Relaxed structures: Y2CoPdC

In Y2CoPdC, one Pd atom in 6 was replaced by Zn or Cd. All runs used one cell of 30 atoms, in which the atoms and the lattice relaxed.

Y2CoPdC (P4/mmm), relaxed in r2SCAN+rVV10:
{"group": "P4/mmm", "cell": {"a": 4.947, "c": 3.561}, "sites": [["C", "1b", 0, 0, 0.5], ["Co", "1a", 0, 0, 0], ["Pd", "1c", 0.5, 0.5, 0], ["Y", "2e", 0, 0.5, 0.5]]}

Y2CoPdC (P4/mmm), relaxed in HSE06:
{"group": "P4/mmm", "cell": {"a": 4.963, "c": 3.557}, "sites": [["C", "1b", 0, 0, 0.5], ["Co", "1a", 0, 0, 0], ["Pd", "1c", 0.5, 0.5, 0], ["Y", "2e", 0, 0.5, 0.5]]}

Zn substituting for Pd in Y2CoPdC (P4/mmm), 1 in 6, relaxed in r2SCAN:
{"group": "I4/mmm", "cell": {"a": 7.025, "c": 21.456}, "sites": [["C", "4d", 0, 0.5, 0.25], ["C", "8g", 0, 0.5, 0.0835], ["Co", "4c", 0, 0.5, 0], ["Co", "8g", 0, 0.5, 0.1666], ["Pd", "2b", 0, 0, 0.5], ["Pd", "4e", 0, 0, 0.1649], ["Pd", "4e", 0, 0, 0.3318], ["Y", "8f", 0.25, 0.25, 0.25], ["Y", "16m", 0.2478, 0.2478, 0.4155], ["Zn", "2a", 0, 0, 0]]}

Zn substituting for Pd in Y2CoPdC (P4/mmm), 1 in 6, relaxed in PBEsol:
{"group": "I4/mmm", "cell": {"a": 6.946, "c": 21.395}, "sites": [["C", "4d", 0, 0.5, 0.25], ["C", "8g", 0, 0.5, 0.0834], ["Co", "4c", 0, 0.5, 0], ["Co", "8g", 0, 0.5, 0.1666], ["Pd", "2b", 0, 0, 0.5], ["Pd", "4e", 0, 0, 0.1649], ["Pd", "4e", 0, 0, 0.3321], ["Y", "8f", 0.25, 0.25, 0.25], ["Y", "16m", 0.2476, 0.2476, 0.4153], ["Zn", "2a", 0, 0, 0]]}

Zn substituting for Pd in Y2CoPdC (P4/mmm), 1 in 6, relaxed in r2SCAN+rVV10:
{"group": "I4/mmm", "cell": {"a": 6.999, "c": 21.409}, "sites": [["C", "4d", 0, 0.5, 0.25], ["C", "8g", 0, 0.5, 0.0835], ["Co", "4c", 0, 0.5, 0], ["Co", "8g", 0, 0.5, 0.1666], ["Pd", "2b", 0, 0, 0.5], ["Pd", "4e", 0, 0, 0.1651], ["Pd", "4e", 0, 0, 0.3319], ["Y", "8f", 0.25, 0.25, 0.25], ["Y", "16m", 0.2478, 0.2478, 0.4155], ["Zn", "2a", 0, 0, 0]]}

Zn substituting for Pd in Y2CoPdC (P4/mmm), 1 in 6, relaxed in HSE06:
{"group": "I4/mmm", "cell": {"a": 7.02, "c": 21.39}, "sites": [["C", "4d", 0, 0.5, 0.25], ["C", "8g", 0, 0.5, 0.0835], ["Co", "4c", 0, 0.5, 0], ["Co", "8g", 0, 0.5, 0.1666], ["Pd", "2b", 0, 0, 0.5], ["Pd", "4e", 0, 0, 0.1642], ["Pd", "4e", 0, 0, 0.3314], ["Y", "8f", 0.25, 0.25, 0.25], ["Y", "16m", 0.2477, 0.2477, 0.4155], ["Zn", "2a", 0, 0, 0]]}

Cd substituting for Pd in Y2CoPdC (P4/mmm), 1 in 6, relaxed in r2SCAN:
{"group": "I4/mmm", "cell": {"a": 7.044, "c": 21.5}, "sites": [["C", "4d", 0, 0.5, 0.25], ["C", "8g", 0, 0.5, 0.0835], ["Cd", "2a", 0, 0, 0], ["Co", "4c", 0, 0.5, 0], ["Co", "8g", 0, 0.5, 0.1667], ["Pd", "2b", 0, 0, 0.5], ["Pd", "4e", 0, 0, 0.1647], ["Pd", "4e", 0, 0, 0.3306], ["Y", "8f", 0.25, 0.25, 0.25], ["Y", "16m", 0.2451, 0.2451, 0.4142]]}

Cd substituting for Pd in Y2CoPdC (P4/mmm), 1 in 6, relaxed in PBEsol:
{"group": "I4/mmm", "cell": {"a": 6.964, "c": 21.437}, "sites": [["C", "4d", 0, 0.5, 0.25], ["C", "8g", 0, 0.5, 0.0834], ["Cd", "2a", 0, 0, 0], ["Co", "4c", 0, 0.5, 0], ["Co", "8g", 0, 0.5, 0.1667], ["Pd", "2b", 0, 0, 0.5], ["Pd", "4e", 0, 0, 0.1648], ["Pd", "4e", 0, 0, 0.3307], ["Y", "8f", 0.25, 0.25, 0.25], ["Y", "16m", 0.245, 0.245, 0.4141]]}

Cd substituting for Pd in Y2CoPdC (P4/mmm), 1 in 6, relaxed in r2SCAN+rVV10:
{"group": "I4/mmm", "cell": {"a": 7.017, "c": 21.451}, "sites": [["C", "4d", 0, 0.5, 0.25], ["C", "8g", 0, 0.5, 0.0835], ["Cd", "2a", 0, 0, 0], ["Co", "4c", 0, 0.5, 0], ["Co", "8g", 0, 0.5, 0.1667], ["Pd", "2b", 0, 0, 0.5], ["Pd", "4e", 0, 0, 0.1648], ["Pd", "4e", 0, 0, 0.3306], ["Y", "8f", 0.25, 0.25, 0.25], ["Y", "16m", 0.2451, 0.2451, 0.4142]]}

Cd substituting for Pd in Y2CoPdC (P4/mmm), 1 in 6, relaxed in HSE06:
{"group": "I4/mmm", "cell": {"a": 7.038, "c": 21.431}, "sites": [["C", "4d", 0, 0.5, 0.25], ["C", "8g", 0, 0.5, 0.0835], ["Cd", "2a", 0, 0, 0], ["Co", "4c", 0, 0.5, 0], ["Co", "8g", 0, 0.5, 0.1666], ["Pd", "2b", 0, 0, 0.5], ["Pd", "4e", 0, 0, 0.164], ["Pd", "4e", 0, 0, 0.3302], ["Y", "8f", 0.25, 0.25, 0.25], ["Y", "16m", 0.2452, 0.2452, 0.4143]]}
